Crystal record: Cu2InSn (Pmc21)

This crystal was modelled from Cu2InSn (P21/m) by relaxing it anew from a structure of space group Pmc21.

We optimised the atoms and lattice with plane-wave r2SCAN in our DFT code, keeping the symmetry. For comparison we relaxed it with PBEsol (our DFT code) and the machine-learned potential PET-OMat-S.

Computing times, on virtual CPUs of a shared AMD EPYC server
Method | k-points | One run
r2SCAN (our DFT code) | 10×8×6 | 2.9 min on 1 CPU
r2SCAN (GPAW) | 10×8×6 | not given
PBEsol (our DFT code) | 10×8×6 | 1.8 min on 1 CPU
r2SCAN+SOC (our DFT code) | 10×8×6 | 2.2 min on 4 CPUs
MS1 (VASP) | 10×8×6 | not given
HSE06 (our DFT code) | 8×7×5 | 92 s on 8 CPUs
PET-OMat-S | n/a | under 1 s on 1 CPU
One run is the wall time to compute the 8-atom cell from scratch, at fixed geometry with those k-points, plus any analysis of its bands, orbitals and charges, which differs between methods.

The density of states is a broadened average over interpolated bands, and can be 20% or more from the value at the Fermi level itself.

The crystal is orthorhombic (Pmc21). Its primitive cell in JSON:
{"lattice_angstrom": [[4.1066, 0.0, 0.0], [0.0, 5.2411, 0.0], [0.0, 0.0, 6.6056]], "species": ["Cu", "Cu", "Cu", "Cu", "In", "In", "Sn", "Sn"], "fractional": [[0.0, 0.112, 0.0062], [0.0, 0.888, 0.5062], [0.5, 0.3737, 0.0571], [0.5, 0.6263, 0.5571], [0.0, 0.3776, 0.364], [0.0, 0.6224, 0.864], [0.5, 0.1394, 0.69], [0.5, 0.8606, 0.19]]}

At 0 K, PBEsol finds no imaginary vibration at the zone centre. In r2SCAN another structure, of space group Pmmn, lies 54 meV/atom lower.

Property | r2SCAN | PBEsol | PET-OMat-S
Formation energy (eV/atom) | 0.052 | 0.005 | 0.020
Volume per atom (Å³) | 17.77 | 17.41 | 18.36
Bulk modulus (GPa) | n/a | 90 | 73
Density of states at E_F (states/eV per atom) | 0.33 | 0.35 | n/a
Highest phonon at Γ (cm⁻¹) | n/a | 205 | 191

It has no band gap in r2SCAN. It has none in HSE06 either. With 13×10×7 k-points in place of 10×8×6, r2SCAN gives a density of states at E_F of 0.30 states/eV per atom.